Relaxed structures: Sn2GeSe6

In a sheet of Sn2GeSe6, a fraction x of the Se atoms was replaced by Te. Every composition used one cell of 9 atoms with 6 of these sites, and the atoms and the in-plane lattice relaxed.

A sheet of Sn2GeSe6, relaxed in r2SCAN (VASP):
9
Lattice="9.9559 0.0022 0 -0.7114 3.6936 0 0 0 16.2384" pbc="T T F"
Se 3.925 2.671 6.519
Se 0.968 0.186 6.604
Se 7.571 1.458 6.595
Sn 3.168 0.61 8.094
Ge -0.356 1.847 8.119
Sn 6.076 3.086 8.144
Se 1.674 2.238 9.643
Se 8.276 3.509 9.634
Se 5.32 1.025 9.719

A sheet of Sn2GeSe6, relaxed in r2SCAN+D3(BJ) (VASP):
9
Lattice="9.9065 0.0042 0 -0.7071 3.6713 0 0 0 16.2384" pbc="T T F"
Se 3.907 2.656 6.517
Se 0.966 0.186 6.605
Se 7.533 1.451 6.591
Sn 3.155 0.608 8.095
Ge -0.354 1.836 8.119
Sn 6.045 3.068 8.143
Se 1.666 2.225 9.647
Se 8.233 3.489 9.634
Se 5.293 1.019 9.721

A sheet of Sn2GeSe6, relaxed in LDA (CP2K):
9
Lattice="9.7864 0.0012 0 -0.6996 3.6325 0 0 0 16.2384" pbc="T T F"
Se 3.855 2.626 6.522
Se 0.949 0.183 6.603
Se 7.445 1.434 6.591
Sn 3.113 0.6 8.099
Ge -0.35 1.816 8.119
Sn 5.974 3.034 8.14
Se 1.642 2.2 9.648
Se 8.138 3.451 9.635
Se 5.232 1.008 9.716

A sheet of Sn2GeTeSe5, relaxed in r2SCAN (VASP):
9
Lattice="10.0915 0.0135 0 -0.7169 3.7221 0 0 0 16.3008" pbc="T T F"
Se 3.982 2.697 6.493
Se 7.702 1.483 6.58
Se 0.981 0.189 6.674
Sn 3.253 0.627 8.063
Sn 6.174 3.119 8.106
Ge 9.692 1.867 8.18
Se 5.416 1.043 9.667
Se 8.312 3.531 9.655
Te 1.721 2.261 9.936

A sheet of Sn2GeTeSe5, relaxed in PBEsol (GPAW):
9
Lattice="10.0203 0.0372 0 -0.703 3.65 0 0 0 16.3008" pbc="T T F"
Se 3.986 2.66 6.45
Se 7.667 1.477 6.58
Se 0.955 0.184 6.671
Sn 3.24 0.624 8.017
Sn 6.142 3.076 8.118
Ge 9.625 1.854 8.203
Se 5.347 1.03 9.678
Se 8.26 3.484 9.692
Te 1.716 2.223 9.945

A sheet of Sn2GeTeSe5, relaxed in LDA (CP2K):
9
Lattice="9.958 0.0356 0 -0.6991 3.63 0 0 0 16.3008" pbc="T T F"
Se 3.951 2.643 6.468
Se 7.62 1.468 6.583
Se 0.957 0.184 6.687
Sn 3.222 0.621 8.025
Sn 6.103 3.058 8.104
Ge 9.56 1.841 8.205
Se 5.327 1.026 9.655
Se 8.196 3.461 9.676
Te 1.71 2.212 9.95

A sheet of Sn2GeTe4Se2, relaxed in r2SCAN (VASP):
9
Lattice="10.6055 0.0774 0 -0.7299 3.7899 0 0 0 16.4401" pbc="T T F"
Te 4.24 2.782 6.427
Te 1.038 0.2 6.482
Se 8.07 1.554 6.714
Ge -0.365 1.895 8.22
Sn 6.547 3.226 8.185
Sn 3.329 0.641 8.256
Se 1.806 2.313 9.726
Te 5.636 1.085 10.014
Te 8.837 3.667 9.959

A sheet of Sn2GeTe4Se2, relaxed in PBEsol (GPAW):
9
Lattice="10.5146 0.1122 0 -0.7105 3.6889 0 0 0 16.4401" pbc="T T F"
Te 4.189 2.72 6.429
Te 1.075 0.207 6.489
Se 8.035 1.548 6.638
Sn 6.511 3.167 8.115
Ge -0.355 1.844 8.22
Sn 3.293 0.634 8.325
Se 1.769 2.254 9.802
Te 5.615 1.081 10.012
Te 8.73 3.594 9.951

A sheet of Sn2GeTe4Se2, relaxed in r2SCAN+D3(BJ) (VASP):
9
Lattice="10.5619 0.0836 0 -0.7245 3.7617 0 0 0 16.4401" pbc="T T F"
Te 4.226 2.765 6.425
Te 1.039 0.2 6.481
Se 8.036 1.548 6.708
Ge -0.362 1.881 8.22
Sn 6.522 3.207 8.18
Sn 3.316 0.639 8.26
Se 1.801 2.297 9.732
Te 5.611 1.081 10.015
Te 8.798 3.645 9.96

A sheet of Sn2GeTe4Se2, relaxed in LDA (CP2K):
9
Lattice="10.385 0.073 0 -0.7158 3.7164 0 0 0 16.4401" pbc="T T F"
Te 4.141 2.725 6.433
Te 1.035 0.199 6.479
Se 7.922 1.526 6.682
Ge -0.358 1.858 8.22
Sn 6.424 3.164 8.15
Sn 3.246 0.625 8.29
Se 1.747 2.264 9.758
Te 5.528 1.065 10.007
Te 8.634 3.59 9.961

A sheet of Sn2GeTe5Se, relaxed in r2SCAN (VASP):
9
Lattice="10.5476 -0.0014 0 -0.7551 3.9203 0 0 0 16.4866" pbc="T T F"
Te 8.006 1.542 6.514
Te 4.183 2.839 6.501
Te 1.042 0.201 6.55
Sn 3.353 0.646 8.253
Ge 10.129 1.951 8.252
Sn 6.486 3.282 8.314
Se 8.745 3.717 9.725
Te 1.73 2.366 10.001
Te 5.665 1.091 10.078

A sheet of Sn2GeTe5Se, relaxed in PBEsol (GPAW):
9
Lattice="10.4891 0.0652 0 -0.7261 3.7701 0 0 0 16.4866" pbc="T T F"
Te 8.077 1.556 6.438
Te 4.152 2.755 6.443
Te 1.013 0.195 6.583
Sn 6.483 3.204 8.21
Sn 3.323 0.64 8.287
Ge 10.078 1.941 8.35
Se 8.667 3.624 9.772
Te 5.651 1.088 10.024
Te 1.734 2.289 10.084

A sheet of Sn2GeTe5Se, relaxed in LDA (CP2K):
9
Lattice="10.437 0.0509 0 -0.7277 3.7783 0 0 0 16.4866" pbc="T T F"
Te 7.989 1.539 6.439
Te 4.118 2.752 6.486
Te 1.053 0.203 6.576
Sn 6.443 3.2 8.213
Sn 3.309 0.637 8.321
Ge 10.02 1.93 8.316
Se 8.621 3.62 9.734
Te 5.642 1.087 10.028
Te 1.717 2.29 10.076

A sheet of Sn2GeTe6, relaxed in r2SCAN (VASP):
9
Lattice="10.7034 0.021 0 -0.7579 3.9349 0 0 0 16.533" pbc="T T F"
Te 8.117 1.563 6.525
Te 4.233 2.856 6.484
Te 1.064 0.205 6.558
Sn 3.4 0.655 8.253
Ge -0.379 1.967 8.266
Sn 6.545 3.301 8.28
Te 5.712 1.1 10.049
Te 1.828 2.393 10.008
Te 8.881 3.751 9.975

A sheet of Sn2GeTe6, relaxed in PBEsol (GPAW):
9
Lattice="10.5367 0.0439 0 -0.7374 3.8289 0 0 0 16.533" pbc="T T F"
Te 1.039 0.2 6.536
Te 8.013 1.543 6.493
Te 4.187 2.792 6.471
Sn 3.338 0.643 8.255
Ge -0.369 1.914 8.266
Sn 6.461 3.23 8.278
Te 1.786 2.329 10.04
Te 8.76 3.673 9.997
Te 5.613 1.081 10.062

A sheet of Sn2GeTe6, relaxed in r2SCAN+D3(BJ) (VASP):
9
Lattice="10.6357 0.0196 0 -0.7535 3.9125 0 0 0 16.533" pbc="T T F"
Te 8.061 1.553 6.52
Te 4.207 2.839 6.482
Te 1.06 0.204 6.555
Sn 3.379 0.651 8.254
Ge -0.377 1.956 8.266
Sn 6.503 3.281 8.279
Te 1.821 2.38 10.013
Te 8.822 3.728 9.978
Te 5.676 1.093 10.051

A sheet of Sn2GeTe6, relaxed in LDA (CP2K):
9
Lattice="10.5144 0.0342 0 -0.7395 3.8393 0 0 0 16.533" pbc="T T F"
Te 1.053 0.203 6.549
Te 7.977 1.536 6.507
Te 4.165 2.793 6.488
Sn 3.336 0.643 8.261
Ge -0.37 1.92 8.266
Sn 6.439 3.231 8.272
Te 5.61 1.081 10.045
Te 1.798 2.337 10.026
Te 8.722 3.671 9.984
